SrMg2Pb (P4/mmm)

This crystal was built from SrMg2Tl (P4/mmm; itself made from MgTl by substitution) by replacing Tl by Pb.

Method
Structure relaxed by PBEsol in the program VASP. Relaxed separately: the machine-learned potential PET-MAD-S 1.6.

Computing times, on virtual CPUs of a shared Intel Xeon server
Method | k-points | One run
PBEsol (VASP) | 10×10×5 | not given
rSCAN (GPAW) | 10×10×5 | 2.1 min on 4 CPUs
PET-MAD-S 1.6 | n/a | under 1 s on 1 CPU
One run is the wall time to compute the 4-atom cell from scratch, at fixed geometry with those k-points, plus any analysis of its bands, orbitals and charges, which differs between methods.

A machine-learned potential finds that this structure, once disturbed, distorts and gains at least 15 meV per atom. The Fermi velocity is from interpolated bands, which at times puts it 10 to 20% too low. The density of states is a broadened average over interpolated bands, and can be 20% or more from the value at the Fermi level itself.

Properties
Property | Method and value
Formation energy (eV/atom) | PBEsol gives −0.117, PET-MAD-S 1.6 gives −0.103
Volume per atom (Å³) | PBEsol gives 29.56, PET-MAD-S 1.6 gives 30.27
Bulk modulus (GPa) | PET-MAD-S 1.6 gives 28
Density of states at E_F (states/eV per atom) | PBEsol gives 0.51
Highest phonon at Γ (cm⁻¹) | PBEsol gives 194, PET-MAD-S 1.6 gives 186
Mean Fermi velocity (10⁵ m/s) | PBEsol gives 6.4

It has no band gap in PBEsol.

Stability
At 0 K, PBEsol finds no imaginary vibration at the zone centre, though PET-MAD-S 1.6 finds it unstable, with imaginary vibration in a supercell of 16 atoms (down to 60i cm⁻¹).

Structure
The crystal is tetragonal (P4/mmm). Its primitive cell in extended XYZ format, in Å:
4
Lattice="3.9442 0 0 0 3.9442 0 0 0 7.5997" pbc="T T T"
Mg 0 0 5.384
Mg 0 0 2.216
Sr 1.972 1.972 0
Pb 1.972 1.972 3.8